Relaxed structures: MgCN2

Biaxial strain was applied to MgCN2 in the (11-20) plane. Positive strain is tensile. The atoms and the rest of the lattice relaxed, so that the only stress is the imposed one.

MgCN2 (R-3m), relaxed in HSE06 (our DFT code):
{"group": "R-3m", "cell": {"a": 3.275, "c": 14.092}, "sites": [["C", "3b", 0, 0, 0.5], ["Mg", "3a", 0, 0, 0], ["N", "6c", 0, 0, 0.4135]]}

MgCN2 (R-3m), relaxed in LDA (our DFT code):
{"group": "R-3m", "cell": {"a": 3.208, "c": 14.06}, "sites": [["C", "3b", 0, 0, 0.5], ["Mg", "3a", 0, 0, 0], ["N", "6c", 0, 0, 0.4131]]}

MgCN2 (R-3m), -0.5% biaxial strain in the (11-20) plane, relaxed in HSE06 (our DFT code):
{"group": "C2/m", "cell": {"a": 5.645, "b": 3.287, "c": 5.038, "beta": 111.93}, "sites": [["C", "2d", 0, 0.5, 0.5], ["Mg", "2a", 0, 0, 0], ["N", "4i", 0.0869, 0.5, 0.7606]]}

MgCN2 (R-3m), -0.5% biaxial strain in the (11-20) plane, relaxed in PBEsol (VASP):
{"group": "C2/m", "cell": {"a": 5.61, "b": 3.267, "c": 5.053, "beta": 111.72}, "sites": [["C", "2d", 0, 0.5, 0.5], ["Mg", "2a", 0, 0, 0], ["N", "4i", 0.0872, 0.5, 0.762]]}

MgCN2 (R-3m), -0.5% biaxial strain in the (11-20) plane, relaxed in r2SCAN (our DFT code):
{"group": "C2/m", "cell": {"a": 5.625, "b": 3.275, "c": 5.046, "beta": 111.81}, "sites": [["C", "2d", 0, 0.5, 0.5], ["Mg", "2a", 0, 0, 0], ["N", "4i", 0.0869, 0.5, 0.7608]]}

MgCN2 (R-3m), -0.5% biaxial strain in the (11-20) plane, relaxed in LDA (our DFT code):
{"group": "C2/m", "cell": {"a": 5.528, "b": 3.22, "c": 5.014, "beta": 111.56}, "sites": [["C", "2d", 0, 0.5, 0.5], ["Mg", "2a", 0, 0, 0], ["N", "4i", 0.087, 0.5, 0.7618]]}

MgCN2 (R-3m), -1% biaxial strain in the (11-20) plane, relaxed in HSE06 (our DFT code):
{"group": "C2/m", "cell": {"a": 5.617, "b": 3.299, "c": 5.013, "beta": 111.93}, "sites": [["C", "2d", 0, 0.5, 0.5], ["Mg", "2a", 0, 0, 0], ["N", "4i", 0.0871, 0.5, 0.7617]]}

MgCN2 (R-3m), -1% biaxial strain in the (11-20) plane, relaxed in PBEsol (VASP):
{"group": "C2/m", "cell": {"a": 5.582, "b": 3.28, "c": 5.027, "beta": 111.72}, "sites": [["C", "2d", 0, 0.5, 0.5], ["Mg", "2a", 0, 0, 0], ["N", "4i", 0.0873, 0.5, 0.7631]]}

MgCN2 (R-3m), -1% biaxial strain in the (11-20) plane, relaxed in r2SCAN (our DFT code):
{"group": "C2/m", "cell": {"a": 5.597, "b": 3.287, "c": 5.021, "beta": 111.81}, "sites": [["C", "2d", 0, 0.5, 0.5], ["Mg", "2a", 0, 0, 0], ["N", "4i", 0.087, 0.5, 0.7619]]}

MgCN2 (R-3m), -1% biaxial strain in the (11-20) plane, relaxed in LDA (our DFT code):
{"group": "C2/m", "cell": {"a": 5.5, "b": 3.232, "c": 4.989, "beta": 111.56}, "sites": [["C", "2d", 0, 0.5, 0.5], ["Mg", "2a", 0, 0, 0], ["N", "4i", 0.0871, 0.5, 0.7629]]}

MgCN2 (R-3m), -1.5% biaxial strain in the (11-20) plane, relaxed in HSE06 (our DFT code):
{"group": "C2/m", "cell": {"a": 5.588, "b": 3.312, "c": 4.988, "beta": 111.93}, "sites": [["C", "2d", 0, 0.5, 0.5], ["Mg", "2a", 0, 0, 0], ["N", "4i", 0.0873, 0.5, 0.7628]]}

MgCN2 (R-3m), -1.5% biaxial strain in the (11-20) plane, relaxed in PBEsol (VASP):
{"group": "C2/m", "cell": {"a": 5.554, "b": 3.293, "c": 5.002, "beta": 111.72}, "sites": [["C", "2d", 0, 0.5, 0.5], ["Mg", "2a", 0, 0, 0], ["N", "4i", 0.0873, 0.5, 0.7642]]}

MgCN2 (R-3m), -1.5% biaxial strain in the (11-20) plane, relaxed in r2SCAN (our DFT code):
{"group": "C2/m", "cell": {"a": 5.569, "b": 3.3, "c": 4.996, "beta": 111.81}, "sites": [["C", "2d", 0, 0.5, 0.5], ["Mg", "2a", 0, 0, 0], ["N", "4i", 0.0871, 0.5, 0.763]]}

MgCN2 (R-3m), -1.5% biaxial strain in the (11-20) plane, relaxed in LDA (our DFT code):
{"group": "C2/m", "cell": {"a": 5.472, "b": 3.246, "c": 4.964, "beta": 111.56}, "sites": [["C", "2d", 0, 0.5, 0.5], ["Mg", "2a", 0, 0, 0], ["N", "4i", 0.087, 0.5, 0.764]]}

MgCN2 (R-3m), -1.5% biaxial strain in the (11-20) plane, other dimensions held, relaxed in HSE06 (our DFT code):
{"group": "C2/m", "cell": {"a": 5.588, "b": 3.276, "c": 4.988, "beta": 111.93}, "sites": [["C", "2d", 0, 0.5, 0.5], ["Mg", "2a", 0, 0, 0], ["N", "4i", 0.0873, 0.5, 0.7627]]}

MgCN2 (R-3m), -1.5% biaxial strain in the (11-20) plane, other dimensions held, relaxed in PBEsol (VASP):
{"group": "C2/m", "cell": {"a": 5.554, "b": 3.255, "c": 5.002, "beta": 111.72}, "sites": [["C", "2d", 0, 0.5, 0.5], ["Mg", "2a", 0, 0, 0], ["N", "4i", 0.0875, 0.5, 0.764]]}

MgCN2 (R-3m), -1.5% biaxial strain in the (11-20) plane, other dimensions held, relaxed in r2SCAN (our DFT code):
{"group": "C2/m", "cell": {"a": 5.569, "b": 3.264, "c": 4.996, "beta": 111.81}, "sites": [["C", "2d", 0, 0.5, 0.5], ["Mg", "2a", 0, 0, 0], ["N", "4i", 0.0872, 0.5, 0.7629]]}

MgCN2 (R-3m), -1.5% biaxial strain in the (11-20) plane, other dimensions held, relaxed in LDA (our DFT code):
{"group": "C2/m", "cell": {"a": 5.472, "b": 3.207, "c": 4.964, "beta": 111.56}, "sites": [["C", "2d", 0, 0.5, 0.5], ["Mg", "2a", 0, 0, 0], ["N", "4i", 0.0873, 0.5, 0.7638]]}
